Monoclinic Cd3HgSn4S4 from first principles

This crystal was modelled from HgSnS (P21/m) by replacing 75% of the Hg by Cd in an ordered pattern.

Our DFT code relaxed the cell in PBEsol, with our DFT code's soft PAW datasets, plane waves to 420 eV, Gaussian smearing of 0.1 eV. A copy was also relaxed with the machine-learned potential PET-OMat-S.

Computing times, on virtual CPUs of a shared AMD EPYC server
Method | k-points | One run
PBEsol (our DFT code) | 5×5×5 | 2.1 min on 1 CPU
r2SCAN (GPAW) | 5×5×5 | not given
MN15-L (VASP) | 5×5×5 | not given
HSE06 (our DFT code) | 3×3×3 | 2.1 min on 2 CPUs
PET-OMat-S | n/a | under 1 s on 1 CPU
One run is the wall time to compute the 12-atom cell from scratch, at fixed geometry with those k-points, plus any analysis of its bands, orbitals and charges, which differs between methods.

An atom moved by 0.9 Å as the cell relaxed, so its bonds may not be those that it was built with. The formation energy's elemental references include the S8 molecule. The density of states is a broadened average over interpolated bands, and can be 20% or more from the value at the Fermi level itself.

data_Cd3HgSn4S4
_symmetry_space_group_name_H-M 'Cm'
_symmetry_Int_Tables_number 8
_cell_length_a 11.982
_cell_length_b 7.935
_cell_length_c 7.227
_cell_angle_alpha 90
_cell_angle_beta 122.42
_cell_angle_gamma 90
loop_
_atom_site_label
_atom_site_fract_x
_atom_site_fract_y
_atom_site_fract_z
S1 0.4912 0 0.205
S2 0.992 0 0.2219
S3 0.2354 0.2463 0.728
Sn1 0.7486 0 0.1321
Sn2 0.2291 0 0.9657
Sn3 0.4951 0.2607 0.974
Cd1 0.5545 0 0.6303
Hg1 0.9405 0 0.6018
Cd2 0.2915 0.182 0.4196

Formation energy (eV/atom): PBEsol gives −0.223, PET-OMat-S gives −0.204
Volume per atom (Å³): PBEsol gives 24.17, PET-OMat-S gives 26.42
Bulk modulus (GPa): PBEsol gives 39, PET-OMat-S gives 24
Density of states within 0.4 eV of E_F (states/eV per atom): PBEsol gives 0.23
Shear modulus (GPa): PBEsol gives 13, PET-OMat-S gives 9
Debye temperature from elasticity (K): PBEsol gives 160, PET-OMat-S gives 135

It has no band gap in PBEsol.

At 0 K, PBEsol finds no imaginary vibration at the zone centre.